Crystal record: MgCr6Al2GaAs3 (P-6m2)

This crystal was derived from MgMn6Ga3As3 (P-6m2; itself made from MgMn6Sn6 by substitution) by replacing 66.7% of the Ga by Al in an ordered pattern, then replacing Mn by Cr.

The geometry is from PBE (VASP, 500 eV cutoff) under symmetry constraints. Values from the machine-learned potential PET-OMat-S follow a separate relaxation.

Computing times, on virtual CPUs of a shared server
Method | k-points | One run
PBE (VASP) | 8×8×4 | 4.2 min on 1 CPU
PET-OMat-S | n/a | under 1 s on 1 CPU
One run is the wall time to compute the 13-atom cell from scratch, at fixed geometry with those k-points, plus any analysis of its bands, orbitals and charges, which differs between methods.

The density of states is a broadened average over interpolated bands, and can be 20% or more from the value at the Fermi level itself. The properties listed below are for a state with no moment on Cr.

{"space_group": "P-6m2 (No. 187)", "abc_angstrom": [5.002, 5.002, 8.481], "angles": [90, 90, 120], "sites": [["Mg", "1a", 0, 0, 0], ["Cr", "6n", 0.003, 0.5015, 0.2465], ["Al", "1c", 0.3333, 0.6667, 0], ["Al", "1f", 0.6667, 0.3333, 0.5], ["Ga", "1d", 0.3333, 0.6667, 0.5], ["As", "2g", 0, 0, 0.334], ["As", "1e", 0.6667, 0.3333, 0]]}

Formation energy (eV/atom): PBE gives −0.069, PET-OMat-S gives −0.056
Volume per atom (Å³): PBE gives 14.14, PET-OMat-S gives 14.12
Bulk modulus (GPa): PET-OMat-S gives 131
Density of states within 0.4 eV of E_F (states/eV per atom): PBE gives 0.72

It has no band gap in PBE, and the states at the Fermi level are mainly Cr d.

At 0 K, PET-OMat-S finds no imaginary vibration in a supercell of 52 atoms.